Relaxed structures: Li3P

Biaxial strain was applied to Li3P in the (11-20) plane. Positive strain is tensile. The atoms and the rest of the lattice relaxed, so that the only stress is the imposed one.

Li3P (P63/mmc), -0.5% biaxial strain in the (11-20) plane, relaxed in PBE (GPAW):
{"group": "Cmcm", "cell": {"a": 4.252, "b": 7.317, "c": 7.546}, "sites": [["Li", "4c", 0, 0.0006, 0.75], ["Li", "8f", 0, 0.3333, 0.084], ["P", "4c", 0, 0.3343, 0.75]]}

Li3P (P63/mmc), +0.5% biaxial strain in the (11-20) plane, relaxed in PBE (GPAW):
{"group": "Cmcm", "cell": {"a": 4.24, "b": 7.391, "c": 7.621}, "sites": [["Li", "4c", 0, 0.0006, 0.75], ["Li", "8f", 0, 0.3333, 0.584], ["P", "4c", 0, 0.3323, 0.25]]}

Li3P (P63/mmc), +1% biaxial strain in the (11-20) plane, relaxed in PBE (GPAW):
{"group": "Cmcm", "cell": {"a": 4.233, "b": 7.427, "c": 7.659}, "sites": [["Li", "4c", 0, 0.0013, 0.75], ["Li", "8f", 0, 0.3333, 0.584], ["P", "4c", 0, 0.3313, 0.25]]}

Li3P (P63/mmc), +1% biaxial strain in the (11-20) plane, other dimensions held, relaxed in PBE (GPAW):
{"group": "Cmcm", "cell": {"a": 4.246, "b": 7.427, "c": 7.659}, "sites": [["Li", "4c", 0, 0.001, 0.75], ["Li", "8f", 0, 0.3333, 0.5839], ["P", "4c", 0, 0.3317, 0.25]]}
